Tetragonal TiTaW2Mo4 from first principles

The starting structure is that of TiWMo2 (Fm-3m), with 1/2 of the Ti replaced by Ta in one ordered arrangement.

GPAW relaxed the cell in PBEsol, with GPAW's PBE PAW data sets, plane waves to 550 eV, Gaussian smearing of 0.1 eV. A copy was also relaxed with the machine-learned potential PET-OMAD-S and LDA (VASP).

Computing times, on virtual CPUs of a shared server
Method | k-points | One run
PBEsol (GPAW) | 8×8×6 | 3 min on 4 CPUs
LDA (VASP) | 8×8×6 | not given
r2SCAN (Quantum ESPRESSO) | 8×8×6 | not given
PET-OMAD-S | n/a | under 1 s on 1 CPU
One run is the wall time to compute the 8-atom cell from scratch, at fixed geometry with those k-points, plus any analysis of its bands, orbitals and charges, which differs between methods.

The density of states is a broadened average over interpolated bands, and can be 20% or more from the value at the Fermi level itself. The k-mesh alone can make changes of about 3% in the density of states, so its trend here is hardly resolved.

Property | PBEsol | PET-OMAD-S | LDA
Formation energy (eV/atom) | −0.141 | −0.132 | −0.149
Volume per atom (Å³) | 15.61 | 15.59 | 15.33
Bulk modulus (GPa) | n/a | 238 | 278
Density of states at E_F (states/eV per atom) | 0.57 | n/a | 0.56
Shear modulus (GPa) | n/a | 81 | 114
Highest phonon at Γ (cm⁻¹) | 297 | 278 | 301

It has no band gap in PBEsol. Local-orbital vdW-DF2 in the program SIESTA disagrees on the volume per atom, giving 17.02 Å³.

At 0 K, PBEsol finds no imaginary vibration at the zone centre.

The crystal is tetragonal (P4/mmm). Its primitive cell in extended XYZ format, in Å:
8
Lattice="-4.4557 0 0 0 -4.4557 0 0 0 6.2907" pbc="T T T"
Ti -2.228 -2.228 0
Mo -2.228 0 1.563
Mo -2.228 0 4.728
Mo 0 -2.228 4.728
Mo 0 -2.228 1.563
Ta 0 0 3.145
W 0 0 0
W -2.228 -2.228 3.145